Relaxed structures: ScAlTiO5

In ScAlTiO5, one O atom in 30 (site 1 of 5) was replaced by P or Cl. All runs used one cell of 48 atoms, in which the atoms and the lattice relaxed.

P substituting for O (site 1 of 5) in ScAlTiO5 (Cmc21), 1 in 30, spin-polarized, relaxed in HSE06:
48
Lattice="5.6875 4.8842 0.0535 -5.6875 4.8842 0.0535 0 0.1064 9.7754" pbc="T T T"
Al -0.095 6.308 0.684
Al 3.886 6.308 0.684
O 0.131 1.983 0.802
Al -3.792 6.238 0.902
O 1.896 6.708 0.888
O -2.026 6.867 0.856
O -3.792 4.496 1.32
O 0.012 4.569 1.293
O 3.78 4.569 1.293
O -1.844 2.434 2.308
O 1.896 2.461 2.431
O -0.052 7.318 2.361
Ti 0.003 3.154 2.461
Ti 1.896 7.869 2.485
Ti -1.899 8.038 2.515
O -3.792 4.234 3.9
O -0.078 4.292 3.889
O 3.87 4.292 3.889
O 1.896 6.719 4.103
O 0.008 1.922 4.175
O -1.904 6.806 4.229
Sc -3.792 6.182 4.311
Sc -0.023 6.215 4.348
Sc 3.814 6.215 4.348
O 1.896 3.044 5.609
Al -0.053 3.418 5.552
Al 3.845 3.418 5.552
Al -3.792 3.456 5.579
O -1.922 2.946 5.704
O 0.026 7.83 5.758
O -3.792 5.233 6.245
O -0.111 5.188 6.184
O 3.902 5.188 6.184
Ti 1.896 1.832 7.2
O 0.047 2.518 7.242
O -1.943 7.403 7.295
O 1.896 7.463 7.297
Ti 0.087 6.498 7.435
Ti 3.705 6.498 7.435
P 1.896 4.821 8.155
O -0.727 5.563 8.855
O 4.519 5.563 8.855
O -3.792 5.899 8.903
O -1.993 2.933 9.119
Sc -0.159 3.69 9.137
Sc 3.951 3.69 9.137
Sc -3.792 3.772 9.15
O 0.097 7.817 9.173

P substituting for O (site 1 of 5) in ScAlTiO5 (Cmc21), 1 in 30, spin-polarized, relaxed in PBEsol:
48
Lattice="5.6747 4.887 0.0578 -5.6747 4.887 0.0578 0 0.1151 9.7755" pbc="T T T"
Al -0.089 6.305 0.683
Al 3.872 6.305 0.683
O 0.123 1.972 0.802
Al -3.783 6.238 0.909
O 1.892 6.698 0.878
O -2.015 6.859 0.86
O -3.783 4.486 1.316
O 0.023 4.564 1.294
O 3.76 4.564 1.294
O -1.848 2.42 2.317
O 1.892 2.451 2.437
O -0.044 7.307 2.375
Ti 0.002 3.147 2.465
Ti 1.892 7.874 2.489
Ti -1.893 8.034 2.523
O -3.783 4.264 3.883
O -0.076 4.314 3.886
O 3.859 4.314 3.886
O 0.009 1.937 4.189
O -1.901 6.824 4.247
O 1.892 6.763 4.161
Sc -3.783 6.197 4.326
Sc -0.023 6.229 4.358
Sc 3.806 6.229 4.358
O 1.892 3.073 5.613
Al -0.047 3.433 5.556
Al 3.83 3.433 5.556
Al -3.783 3.453 5.562
O -1.911 2.965 5.711
O 0.019 7.852 5.769
O -3.783 5.238 6.247
O -0.115 5.201 6.188
O 3.898 5.201 6.188
Ti 1.892 1.84 7.209
O 0.043 2.525 7.253
O -1.934 7.412 7.311
O 1.892 7.474 7.305
Ti 0.081 6.523 7.441
Ti 3.702 6.523 7.441
P 1.892 4.826 8.141
O -0.741 5.56 8.861
O 4.524 5.56 8.861
O -3.783 5.895 8.909
O -1.987 2.94 9.115
Sc -0.146 3.699 9.139
Sc 3.929 3.699 9.139
Sc -3.783 3.78 9.139
O 0.095 7.827 9.173

P substituting for O (site 1 of 5) in ScAlTiO5 (Cmc21), 1 in 30, spin-polarized, relaxed in r2SCAN:
48
Lattice="5.6871 4.8943 0.0561 -5.6871 4.8943 0.0561 0 0.1116 9.8031" pbc="T T T"
Al -0.1 6.32 0.69
Al 3.891 6.32 0.69
O 0.129 1.977 0.805
Al -3.791 6.249 0.911
O 1.896 6.705 0.892
O -2.025 6.872 0.861
O -3.791 4.504 1.319
O 0.012 4.58 1.297
O 3.779 4.58 1.297
O -1.843 2.429 2.316
O 1.896 2.458 2.44
O -0.052 7.323 2.372
Ti 0.003 3.159 2.471
Ti 1.896 7.881 2.49
Ti -1.899 8.053 2.527
O -3.791 4.249 3.909
O -0.081 4.308 3.903
O 3.873 4.308 3.903
O 1.896 6.74 4.134
O 0.01 1.932 4.203
Sc -3.791 6.194 4.33
O -1.906 6.827 4.259
Sc -0.023 6.231 4.362
Sc 3.815 6.231 4.362
O 1.896 3.069 5.626
Al -0.054 3.432 5.567
Al 3.845 3.432 5.567
Al -3.791 3.466 5.592
O -1.922 2.968 5.715
O 0.027 7.862 5.771
O -0.118 5.201 6.203
O 3.909 5.201 6.203
O -3.791 5.24 6.268
Ti 1.896 1.843 7.222
O 0.038 2.529 7.26
O -1.934 7.423 7.316
O 1.896 7.49 7.319
Ti 0.081 6.522 7.457
Ti 3.711 6.522 7.457
P 1.896 4.824 8.181
O -0.739 5.575 8.886
O 4.531 5.575 8.886
O -3.791 5.923 8.936
O -1.995 2.94 9.152
Sc -0.157 3.703 9.164
Sc 3.949 3.703 9.164
Sc -3.791 3.794 9.162
O 0.1 7.834 9.208

Cl substituting for O (site 1 of 5) in ScAlTiO5 (Cmc21), 1 in 30, spin-polarized, relaxed in HSE06:
48
Lattice="5.7348 4.9158 0.0382 -5.7348 4.9158 0.0382 0 0.0758 9.7818" pbc="T T T"
Al 0.059 6.35 0.676
Al 3.764 6.35 0.676
O 0.161 2.028 0.75
O 1.912 6.718 0.812
O -2.073 6.944 0.788
Al -3.823 6.301 0.864
O -3.823 4.586 1.245
O -0.023 4.585 1.311
O 3.847 4.585 1.311
O -1.81 2.381 2.293
O -0.102 7.296 2.331
O 1.912 2.453 2.437
Ti -0.005 3.124 2.461
Ti -1.906 8.04 2.499
Ti 1.912 7.962 2.5
O -3.823 4.308 3.919
O -0.027 4.316 3.885
O 3.85 4.316 3.885
O 0.001 1.935 4.19
O -1.913 6.851 4.228
Sc -3.823 6.217 4.288
Sc -0.008 6.248 4.299
Sc 3.831 6.248 4.299
O 1.912 6.783 4.267
Al -3.823 3.396 5.511
Al -0.025 3.447 5.527
Al 3.848 3.447 5.527
O 1.912 3.012 5.62
O -1.913 3.024 5.679
O 0.002 7.94 5.717
O -0.024 5.242 6.217
O 3.847 5.242 6.217
O -3.823 5.202 6.267
Ti 1.912 1.78 7.176
O -0.025 2.444 7.188
O 1.912 7.307 7.237
O -1.886 7.36 7.226
Ti -1.901 1.754 7.287
Ti -0.011 6.669 7.325
Cl 1.912 4.173 8.282
O -0.383 5.64 8.837
O 4.206 5.64 8.837
O -3.823 5.924 8.858
O -2.02 3.041 9.082
O 0.109 7.957 9.12
Sc -0.213 3.687 9.234
Sc 4.037 3.687 9.234
Sc -3.823 3.832 9.177

Cl substituting for O (site 1 of 5) in ScAlTiO5 (Cmc21), 1 in 30, spin-polarized, relaxed in PBEsol:
48
Lattice="5.7086 4.9097 0.0395 -5.7086 4.9097 0.0395 0 0.0783 9.7787" pbc="T T T"
Al 0.009 6.336 0.671
Al 3.796 6.336 0.671
O 0.103 1.962 0.772
O 1.903 6.719 0.806
O -2.006 6.872 0.811
Al -3.806 6.259 0.882
O -3.806 4.513 1.267
O -0.008 4.578 1.301
O 3.814 4.578 1.301
O -1.874 2.413 2.313
O 1.903 2.423 2.415
O -0.029 7.323 2.353
Ti -0.009 3.115 2.47
Ti 1.903 7.93 2.478
Ti -1.893 8.025 2.51
O -3.806 4.3 3.857
O -0.025 4.334 3.887
O 3.831 4.334 3.887
O 0 1.934 4.198
O -1.903 6.844 4.238
O 1.903 6.819 4.222
Sc -3.806 6.221 4.291
Sc -0.009 6.248 4.319
Sc 3.815 6.248 4.319
Al -3.806 3.423 5.512
Al -0.022 3.464 5.53
Al 3.827 3.464 5.53
O 1.903 3.027 5.61
O -1.911 3.045 5.67
O 0.008 7.955 5.71
O -3.806 5.201 6.241
O -0.008 5.246 6.212
O 3.813 5.246 6.212
Ti 1.903 1.798 7.18
O -0.021 2.461 7.198
O -1.882 7.371 7.237
Ti -1.887 1.771 7.3
Ti -0.016 6.68 7.339
O 1.903 7.343 7.261
Cl 1.903 4.196 8.259
O -0.416 5.603 8.822
O 4.222 5.603 8.822
O -3.806 5.891 8.879
O -2.002 3.02 9.089
Sc -3.806 3.798 9.128
O 0.099 7.93 9.128
Sc -0.193 3.671 9.238
Sc 3.999 3.671 9.238

Cl substituting for O (site 1 of 5) in ScAlTiO5 (Cmc21), 1 in 30, spin-polarized, relaxed in r2SCAN:
48
Lattice="5.7256 4.9187 0.0413 -5.7256 4.9187 0.0413 0 0.0819 9.8038" pbc="T T T"
Al 0.03 6.358 0.678
Al 3.787 6.358 0.678
O 0.128 1.993 0.761
O 1.909 6.723 0.81
O -2.036 6.912 0.802
Al -3.817 6.289 0.882
O -3.817 4.557 1.258
O -0.017 4.602 1.308
O 3.834 4.602 1.308
O -1.853 2.411 2.308
O -0.055 7.33 2.349
O 1.909 2.429 2.428
Ti -0.012 3.125 2.472
Ti -1.897 8.044 2.513
Ti 1.909 7.954 2.495
O -3.817 4.302 3.897
O -0.029 4.33 3.905
O 3.846 4.33 3.905
O 0.001 1.934 4.219
Sc -3.817 6.224 4.297
Sc -0.008 6.253 4.314
Sc 3.825 6.253 4.314
O 1.909 6.809 4.273
O -1.909 6.853 4.26
Al -3.817 3.408 5.526
Al -0.026 3.458 5.54
Al 3.843 3.458 5.54
O 1.909 3.026 5.631
O -1.915 3.044 5.69
O 0.006 7.963 5.731
O -0.018 5.245 6.233
O 3.835 5.245 6.233
O -3.817 5.198 6.275
Ti 1.909 1.789 7.192
O -0.021 2.458 7.205
O -1.887 7.376 7.247
Ti -1.893 1.759 7.308
Ti -0.015 6.678 7.35
O 1.909 7.331 7.27
Cl 1.909 4.204 8.297
O -0.413 5.642 8.854
O 4.23 5.642 8.854
O -3.817 5.935 8.896
O -2.013 3.042 9.116
Sc -3.817 3.831 9.169
O 0.104 7.961 9.157
Sc -0.205 3.696 9.265
Sc 4.022 3.696 9.265
